Relaxed structures: InPO4

In InPO4, one In atom in 8 was replaced by Si, Ti or Pb. All runs used one cell of 48 atoms, in which the atoms and the lattice relaxed.

Si substituting for In in InPO4 (I41/amd), 1 in 8, relaxed in r2SCAN:
{"group": "Fmm2", "cell": {"a": 13.199, "b": 13.267, "c": 11.981}, "sites": [["In", "4a", 0, 0, 0.3759], ["In", "8b", 0.25, 0.25, 0.1225], ["In", "8c", 0, 0.2437, 0.0025], ["In", "8d", 0.2461, 0, 0.2417], ["O", "8c", 0, 0.0903, 0.541], ["O", "8c", 0, 0.0954, 0.0668], ["O", "8c", 0, 0.1336, 0.8305], ["O", "8c", 0, 0.1845, 0.335], ["O", "8d", 0.0866, 0, 0.7096], ["O", "8d", 0.0889, 0, 0.2213], ["O", "8d", 0.1176, 0, 0.9183], ["O", "8d", 0.1951, 0, 0.4126], ["O", "16e", 0.0902, 0.232, 0.6687], ["O", "16e", 0.1605, 0.2481, 0.4561], ["O", "16e", 0.2256, 0.0893, 0.0774], ["O", "16e", 0.2476, 0.1607, 0.7899], ["P", "4a", 0, 0, 0.1355], ["P", "4a", 0, 0, 0.6185], ["P", "8b", 0.25, 0.25, 0.3726], ["P", "8c", 0, 0.2301, 0.75], ["P", "8d", 0.2163, 0, 0.9944], ["Si", "4a", 0, 0, 0.8387]]}

Si substituting for In in InPO4 (I41/amd), 1 in 8, relaxed in PBEsol:
{"group": "Fmm2", "cell": {"a": 13.254, "b": 13.318, "c": 11.961}, "sites": [["In", "4a", 0, 0, 0.3765], ["In", "8b", 0.25, 0.25, 0.1225], ["In", "8c", 0, 0.2431, 0.0025], ["In", "8d", 0.2461, 0, 0.2415], ["O", "8c", 0, 0.0899, 0.5381], ["O", "8c", 0, 0.0953, 0.0671], ["O", "8c", 0, 0.1338, 0.8316], ["O", "8c", 0, 0.1843, 0.3354], ["O", "8d", 0.0866, 0, 0.7094], ["O", "8d", 0.0886, 0, 0.2239], ["O", "8d", 0.1173, 0, 0.9177], ["O", "8d", 0.1952, 0, 0.4125], ["O", "16e", 0.09, 0.2313, 0.6675], ["O", "16e", 0.1605, 0.2479, 0.4569], ["O", "16e", 0.2247, 0.0893, 0.0784], ["O", "16e", 0.2474, 0.1607, 0.7889], ["P", "4a", 0, 0, 0.1364], ["P", "4a", 0, 0, 0.6175], ["P", "8b", 0.25, 0.25, 0.3726], ["P", "8c", 0, 0.2298, 0.7498], ["P", "8d", 0.2156, 0, 0.9946], ["Si", "4a", 0, 0, 0.8388]]}

Si substituting for In in InPO4 (I41/amd), 1 in 8, relaxed in r2SCAN+rVV10:
{"group": "Fmm2", "cell": {"a": 13.13, "b": 13.196, "c": 11.978}, "sites": [["In", "4a", 0, 0, 0.3757], ["In", "8b", 0.25, 0.25, 0.1225], ["In", "8c", 0, 0.2441, 0.0022], ["In", "8d", 0.2465, 0, 0.2424], ["O", "8c", 0, 0.0907, 0.5409], ["O", "8c", 0, 0.0955, 0.0658], ["O", "8c", 0, 0.1342, 0.8311], ["O", "8c", 0, 0.1828, 0.3345], ["O", "8d", 0.0869, 0, 0.7097], ["O", "8d", 0.0892, 0, 0.2207], ["O", "8d", 0.1188, 0, 0.9177], ["O", "8d", 0.1928, 0, 0.4133], ["O", "16e", 0.0906, 0.2322, 0.6687], ["O", "16e", 0.16, 0.2479, 0.4561], ["O", "16e", 0.2263, 0.0897, 0.0776], ["O", "16e", 0.2474, 0.1602, 0.7902], ["P", "4a", 0, 0, 0.1351], ["P", "4a", 0, 0, 0.6184], ["P", "8b", 0.25, 0.25, 0.3728], ["P", "8c", 0, 0.2309, 0.75], ["P", "8d", 0.2176, 0, 0.9945], ["Si", "4a", 0, 0, 0.839]]}

Ti substituting for In in InPO4 (I41/amd), 1 in 8, spin-polarized, relaxed in r2SCAN:
{"group": "I-42m", "cell": {"a": 9.438, "c": 11.749}, "sites": [["In", "2a", 0, 0, 0], ["In", "4d", 0, 0.5, 0.25], ["In", "8i", 0.2489, 0.2489, 0.6247], ["O", "8i", 0.0871, 0.0871, 0.6591], ["O", "8i", 0.089, 0.089, 0.1709], ["O", "8i", 0.1591, 0.1591, 0.4562], ["O", "8i", 0.1614, 0.1614, 0.9601], ["O", "16j", 0.089, 0.4106, 0.5833], ["O", "16j", 0.1587, 0.3366, 0.7916], ["P", "4c", 0, 0.5, 0], ["P", "4e", 0, 0, 0.2541], ["P", "8i", 0.2497, 0.2497, 0.3755], ["Ti", "2b", 0, 0, 0.5]]}

Ti substituting for In in InPO4 (I41/amd), 1 in 8, spin-polarized, relaxed in PBEsol:
{"group": "I-42m", "cell": {"a": 9.464, "c": 11.737}, "sites": [["In", "2a", 0, 0, 0], ["In", "4d", 0, 0.5, 0.25], ["In", "8i", 0.2487, 0.2487, 0.625], ["O", "8i", 0.0869, 0.0869, 0.6577], ["O", "8i", 0.089, 0.089, 0.1701], ["O", "8i", 0.1581, 0.1581, 0.4569], ["O", "8i", 0.162, 0.162, 0.9614], ["O", "16j", 0.0889, 0.4106, 0.5841], ["O", "16j", 0.1589, 0.3368, 0.791], ["P", "4c", 0, 0.5, 0], ["P", "4e", 0, 0, 0.2542], ["P", "8i", 0.249, 0.249, 0.3758], ["Ti", "2b", 0, 0, 0.5]]}

Ti substituting for In in InPO4 (I41/amd), 1 in 8, spin-polarized, relaxed in r2SCAN+rVV10:
{"group": "I-42m", "cell": {"a": 9.392, "c": 11.749}, "sites": [["In", "2a", 0, 0, 0], ["In", "4d", 0, 0.5, 0.25], ["In", "8i", 0.249, 0.249, 0.6248], ["O", "8i", 0.0875, 0.0875, 0.6592], ["O", "8i", 0.0894, 0.0894, 0.1709], ["O", "8i", 0.1586, 0.1586, 0.4561], ["O", "8i", 0.161, 0.161, 0.9601], ["O", "16j", 0.0893, 0.4102, 0.5832], ["O", "16j", 0.1583, 0.337, 0.7917], ["P", "4c", 0, 0.5, 0], ["P", "4e", 0, 0, 0.2541], ["P", "8i", 0.2496, 0.2496, 0.3755], ["Ti", "2b", 0, 0, 0.5]]}

Pb substituting for In in InPO4 (I41/amd), 1 in 8, spin-polarized, relaxed in r2SCAN:
{"group": "I-42m", "cell": {"a": 9.543, "c": 11.854}, "sites": [["In", "2a", 0, 0, 0], ["In", "4d", 0, 0.5, 0.25], ["In", "8i", 0.2483, 0.2483, 0.1243], ["O", "8i", 0.0891, 0.0891, 0.1643], ["O", "8i", 0.0903, 0.0903, 0.6742], ["O", "8i", 0.1571, 0.1571, 0.9546], ["O", "8i", 0.1688, 0.1688, 0.46], ["O", "16j", 0.0879, 0.4113, 0.0832], ["O", "16j", 0.161, 0.338, 0.7906], ["P", "4c", 0, 0.5, 0], ["P", "4e", 0, 0, 0.2462], ["P", "8i", 0.2457, 0.2457, 0.8731], ["Pb", "2b", 0, 0, 0.5]]}

Pb substituting for In in InPO4 (I41/amd), 1 in 8, spin-polarized, relaxed in PBEsol:
{"group": "I-42m", "cell": {"a": 9.578, "c": 11.84}, "sites": [["In", "2a", 0, 0, 0], ["In", "4d", 0, 0.5, 0.25], ["In", "8i", 0.2482, 0.2482, 0.1244], ["O", "8i", 0.089, 0.089, 0.1632], ["O", "8i", 0.0903, 0.0903, 0.6737], ["O", "8i", 0.1571, 0.1571, 0.9554], ["O", "8i", 0.1689, 0.1689, 0.4611], ["O", "16j", 0.0878, 0.4114, 0.0842], ["O", "16j", 0.1614, 0.3382, 0.7897], ["P", "4c", 0, 0.5, 0], ["P", "4e", 0, 0, 0.246], ["P", "8i", 0.2457, 0.2457, 0.8732], ["Pb", "2b", 0, 0, 0.5]]}

Pb substituting for In in InPO4 (I41/amd), 1 in 8, spin-polarized, relaxed in r2SCAN+rVV10:
{"group": "I-42m", "cell": {"a": 9.49, "c": 11.858}, "sites": [["In", "2a", 0, 0, 0], ["In", "4d", 0, 0.5, 0.25], ["In", "8i", 0.2486, 0.2486, 0.1242], ["O", "8i", 0.0895, 0.0895, 0.1646], ["O", "8i", 0.0907, 0.0907, 0.6741], ["O", "8i", 0.1567, 0.1567, 0.9546], ["O", "8i", 0.1683, 0.1683, 0.4596], ["O", "16j", 0.0884, 0.4109, 0.0831], ["O", "16j", 0.1604, 0.3383, 0.7906], ["P", "4c", 0, 0.5, 0], ["P", "4e", 0, 0, 0.2463], ["P", "8i", 0.2457, 0.2457, 0.873], ["Pb", "2b", 0, 0, 0.5]]}
